Relaxed structures: PtAl2

In strained PtAl2, one Pt atom in 8 was replaced by Cu, Pd or Ag. All runs used one cell of 24 atoms, in which the atoms and the lattice normal to the strained plane relaxed.

PtAl2 (I4/mmm), under +1% of biaxial strain in the (001) plane, relaxed in PBEsol (VASP):
{"group": "I4/mmm", "cell": {"a": 4.211, "c": 5.824}, "sites": [["Al", "4d", 0, 0.5, 0.25], ["Pt", "2a", 0, 0, 0]]}

Cu substituting for Pt in PtAl2 (I4/mmm), under +1% of biaxial strain in the (001) plane, 1 in 8, relaxed in PBEsol (VASP):
{"group": "I4/mmm", "cell": {"a": 8.422, "c": 11.57}, "sites": [["Al", "16n", 0, 0.2462, 0.1231], ["Al", "16n", 0, 0.2506, 0.3748], ["Cu", "2a", 0, 0, 0], ["Pt", "2b", 0, 0, 0.5], ["Pt", "4c", 0, 0.5, 0], ["Pt", "8f", 0.25, 0.25, 0.25]]}

Pd substituting for Pt in PtAl2 (I4/mmm), under +1% of biaxial strain in the (001) plane, 1 in 8, relaxed in PBEsol (VASP):
{"group": "I4/mmm", "cell": {"a": 8.422, "c": 11.645}, "sites": [["Al", "16n", 0, 0.2499, 0.3751], ["Al", "16n", 0, 0.2505, 0.1252], ["Pd", "2a", 0, 0, 0], ["Pt", "2b", 0, 0, 0.5], ["Pt", "4c", 0, 0.5, 0], ["Pt", "8f", 0.25, 0.25, 0.25]]}

Ag substituting for Pt in PtAl2 (I4/mmm), under +1% of biaxial strain in the (001) plane, 1 in 8, relaxed in PBEsol (VASP):
{"group": "I4/mmm", "cell": {"a": 8.422, "c": 11.723}, "sites": [["Ag", "2a", 0, 0, 0], ["Al", "16n", 0, 0.2491, 0.3755], ["Al", "16n", 0, 0.2573, 0.1284], ["Pt", "2b", 0, 0, 0.5], ["Pt", "4c", 0, 0.5, 0], ["Pt", "8f", 0.25, 0.25, 0.25]]}
